Relaxed structures: Bi

In pure Bi, every Bi atom was replaced by In, Sn or Sb. Each began in the structure of Bi, and the atoms and the lattice relaxed within its symmetry.

Bi (Pnma), unstable to distortion according to a learned potential, relaxed in PBEsol (VASP):
{"group": "Pnma", "cell": {"a": 6.373, "b": 4.566, "c": 4.561}, "sites": [["Bi", "4c", 0.2296, 0.75, 0.2948]]}

In (I4/mmm), relaxed in PBEsol (VASP):
{"group": "I4/mmm", "cell": {"a": 3.19, "c": 5.026}, "sites": [["In", "2a", 0, 0, 0]]}

Sn (Cmcm), relaxed in PBEsol (VASP):
{"group": "Cmcm", "cell": {"a": 4.397, "b": 4.448, "c": 5.519}, "sites": [["Sn", "4c", 0, 0.3399, 0.25]]}

Sn (Cmcm), relaxed in r2SCAN (VASP) (doubtful: it relaxed to a cell whose proportions differ from the given one's by over 8%):
{"group": "Cmcm", "cell": {"a": 4.353, "b": 4.377, "c": 5.958}, "sites": [["Sn", "4c", 0, 0.432, 0.25]]}

Sb (Cmmm), unstable to distortion according to a learned potential, relaxed in PBEsol (VASP):
{"group": "Cmmm", "cell": {"a": 4.337, "b": 4.356, "c": 3.041}, "sites": [["Sb", "2c", 0, 0.5, 0.5]]}
